Relaxed structures: Pt2GaBi

Biaxial strain was applied to Pt2GaBi in the (001) plane. Positive strain is tensile. Indices refer to the conventional cell of the ordered crystal (Pmmn). The atoms and the rest of the lattice relaxed, so that the only stress is the imposed one.

Pt2GaBi (Pmmn), -1% biaxial strain in the (001) plane, relaxed in PBEsol (VASP):
{"group": "Pmmn", "origin": 2, "cell": {"a": 4.042, "b": 5.463, "c": 7.021}, "sites": [["Bi", "2b", 0.25, 0.75, 0.9132], ["Ga", "2a", 0.25, 0.25, 0.5883], ["Pt", "4e", 0.25, 0.5047, 0.2874]]}

Pt2GaBi (Pmmn), -2% biaxial strain in the (001) plane, relaxed in PBEsol (VASP):
{"group": "Pmmn", "origin": 2, "cell": {"a": 4.002, "b": 5.408, "c": 7.141}, "sites": [["Bi", "2b", 0.25, 0.75, 0.9153], ["Ga", "2a", 0.25, 0.25, 0.583], ["Pt", "4e", 0.25, 0.5046, 0.2857]]}

Pt2GaBi (Pmmn), -3% biaxial strain in the (001) plane, relaxed in PBEsol (VASP):
{"group": "Pmmn", "origin": 2, "cell": {"a": 3.961, "b": 5.353, "c": 7.266}, "sites": [["Bi", "2b", 0.25, 0.75, 0.9178], ["Ga", "2a", 0.25, 0.25, 0.578], ["Pt", "4e", 0.25, 0.5045, 0.2848]]}

Pt2GaBi (Pmmn), -3% biaxial strain in the (001) plane, other dimensions held, relaxed in PBEsol (VASP):
{"group": "Pmmn", "origin": 2, "cell": {"a": 3.961, "b": 5.353, "c": 6.908}, "sites": [["Bi", "2b", 0.25, 0.75, 0.9161], ["Ga", "2a", 0.25, 0.25, 0.5897], ["Pt", "4e", 0.25, 0.5037, 0.2864]]}
